Computed properties of Sn5Se2I6 (C2/m)

Sn5Se2I6 was modelled from Pb5S2I6 (C2/m) by replacing S by Se, then replacing Pb by Sn.

We optimised the atoms and lattice with plane-wave r2SCAN+rVV10 in VASP, keeping the symmetry. We then ran the hybrid HSE06 (VASP) on the result. For comparison we relaxed it with rev-vdW-DF2 (VASP).

Computing times, on virtual CPUs of a shared Intel Xeon server
Method | k-points | One run
r2SCAN+rVV10 (VASP) | 6×6×2 | 6.2 min on 16 CPUs
rev-vdW-DF2 (VASP) | 6×6×2 | 3.7 min on 16 CPUs
HSE06 (VASP) | 4×4×1 | 14 min on 16 CPUs
One run is the wall time to compute the 13-atom cell from scratch, at fixed geometry with those k-points, plus any analysis of its bands, orbitals and charges, which differs between methods.

Spin-orbit coupling is left out of the properties listed below, though the crystal holds I. The formation energy's elemental references include the I2 molecule.

Monoclinic, C2/m (No. 12), with a = 14.208 Å, b = 4.398 Å, c = 14.857 Å, β = 98.1°
Se 4i (0.2886, 0, 0.5978)
I 4i (0.1189, 0, 0.1988), 4i (0.3659, 0, 0.0640), 4i (0.4212, 0, 0.3484)
Sn 2a (0, 0, 0), 4i (0.1238, 0, 0.4779), 4i (0.2198, 0, 0.7653)

Property | r2SCAN+rVV10 | HSE06 | rev-vdW-DF2
Band gap (eV) | 1.49 | 1.80 | 1.25
Formation energy (eV/atom) | −0.681 | n/a | −0.706
Volume per atom (Å³) | 35.35 | n/a | 35.36
Harmonic-mean electron mass (m_e) | 0.430 | n/a | 0.455
Harmonic-mean hole mass (m_e) | n/a | n/a | 0.90

In r2SCAN+rVV10 the gap is nearly direct; the valence edge is mainly Se p, I p and Sn s; the conduction edge is mainly Sn p.